Crystal record: Co6HfTaTiSi6 (Fmm2)

This crystal was derived from Co6HfZr2Si6 (Fmmm; itself made from Co2ZrSi2 by substitution) by replacing 50% of the Zr by Ti in an ordered pattern, then replacing Zr by Ta.

r2SCAN: meta-GGA DFT (our DFT code), gave the structure
HSE06: hybrid DFT (our DFT code), relaxed for itself
PBEsol: plane-wave DFT (our DFT code), relaxed for itself
PET-OMat-S: machine-learned potential, relaxed for itself

Computing times, on virtual CPUs of a shared AMD EPYC server
Method | k-points | One run
r2SCAN (our DFT code) | 7×7×7 | 3 min on 2 CPUs
r2SCAN (VASP) | 7×7×7 | not given
PBEsol (our DFT code) | 7×7×7 | 3.8 min on 1 CPU
TM (VASP) | 7×7×7 | not given
r2SCAN+rVV10 (our DFT code) | 7×7×7 | 7.7 min on 2 CPUs
HSE06 (our DFT code) | 7×7×7 | 3.1 min on 16 CPUs
HSE03 (our DFT code) | 7×7×7 | 2.3 min on 16 CPUs
PET-OMat-S | n/a | under 1 s on 1 CPU
One run is the wall time to compute the 15-atom cell from scratch, at fixed geometry with those k-points, plus any analysis of its bands, orbitals and charges, which differs between methods.

The properties listed below are for a state with no moment on Co. HSE06 tends to make a metal's bands too wide and its moments too large, so a GGA is often nearer to measurement. The density of states is a broadened average over interpolated bands, and can be 20% or more from the value at the Fermi level itself.

The crystal is orthorhombic (Fmm2). Its primitive cell in extended XYZ format, in Å:
15
Lattice="5.146 0 0 -2.573 -4.7906 0 -2.573 0 -7.7184" pbc="T T T"
Si 2.573 -1.158 -0.004
Si 0 -3.632 -0.004
Si 0 -1.147 -2.594
Si -2.573 -3.643 -2.594
Si 2.573 -1.143 -5.122
Si 0 -3.647 -5.122
Co 1.286 -2.395 -1.298
Co -1.286 -2.395 -1.298
Co -1.286 -2.395 -3.866
Co 1.286 -2.395 -3.866
Co 1.286 -2.395 -6.414
Co -1.287 -2.395 -6.414
Ti 2.573 0 -2.549
Ta 0 0 -5.161
Hf 0 0 -0.004

Property | r2SCAN | HSE06 | PBEsol | PET-OMat-S
Formation energy (eV/atom) | −0.564 | −0.478 | −0.701 | −0.623
Volume per atom (Å³) | 12.69 | 12.55 | 12.61 | 12.99
Bulk modulus (GPa) | n/a | n/a | n/a | 188
Density of states within 0.4 eV of E_F (states/eV per atom) | 0.48 | 0.31 | 0.56 | n/a

It has no band gap in r2SCAN. It has none in HSE06 or HSE03 either.

At 0 K, PET-OMat-S finds no imaginary vibration in a supercell of 60 atoms.